Relaxed structures: Na2MgC2O6

Hydrostatic pressure was applied to Na2MgC2O6. The atoms and the lattice relaxed at each pressure.

Na2MgC2O6 (R-3), relaxed in PBE (VASP):
{"group": "R-3", "cell": {"a": 4.993, "c": 16.605}, "sites": [["C", "6c", 0, 0, 0.409], ["Mg", "3a", 0, 0, 0], ["Na", "6c", 0, 0, 0.2007], ["O", "18f", 0.0434, 0.4527, 0.2564]]}

Na2MgC2O6 (R-3), at 2.5 GPa, relaxed in PBE (VASP):
{"group": "R-3", "cell": {"a": 4.951, "c": 16.277}, "sites": [["C", "6c", 0, 0, 0.4094], ["Mg", "3a", 0, 0, 0], ["Na", "6c", 0, 0, 0.1986], ["O", "18f", 0.0425, 0.449, 0.2559]]}

Na2MgC2O6 (R-3), at 2.5 GPa, relaxed in r2SCAN (our DFT code):
{"group": "R-3", "cell": {"a": 4.893, "c": 15.978}, "sites": [["C", "6c", 0, 0, 0.4099], ["Mg", "3a", 0, 0, 0], ["Na", "6c", 0, 0, 0.1965], ["O", "18f", 0.0425, 0.595, 0.2554]]}

Na2MgC2O6 (R-3), at 5 GPa, relaxed in PBE (VASP):
{"group": "R-3", "cell": {"a": 4.917, "c": 16.012}, "sites": [["C", "6c", 0, 0, 0.4097], ["Mg", "3a", 0, 0, 0], ["Na", "6c", 0, 0, 0.1973], ["O", "18f", 0.0417, 0.4459, 0.2556]]}

Na2MgC2O6 (R-3), at 5 GPa, relaxed in r2SCAN (our DFT code):
{"group": "R-3", "cell": {"a": 4.862, "c": 15.755}, "sites": [["C", "6c", 0, 0, 0.41], ["Mg", "3a", 0, 0, 0], ["Na", "6c", 0, 0, 0.1957], ["O", "18f", 0.0419, 0.5972, 0.2552]]}

Na2MgC2O6 (R-3), at 7.5 GPa, relaxed in PBE (VASP):
{"group": "R-3", "cell": {"a": 4.887, "c": 15.785}, "sites": [["C", "6c", 0, 0, 0.4098], ["Mg", "3a", 0, 0, 0], ["Na", "6c", 0, 0, 0.1964], ["O", "18f", 0.0411, 0.5977, 0.2554]]}

Na2MgC2O6 (R-3), at 7.5 GPa, relaxed in r2SCAN (our DFT code):
{"group": "R-3", "cell": {"a": 4.835, "c": 15.557}, "sites": [["C", "6c", 0, 0, 0.4101], ["Mg", "3a", 0, 0, 0], ["Na", "6c", 0, 0, 0.1949], ["O", "18f", 0.0414, 0.4422, 0.255]]}
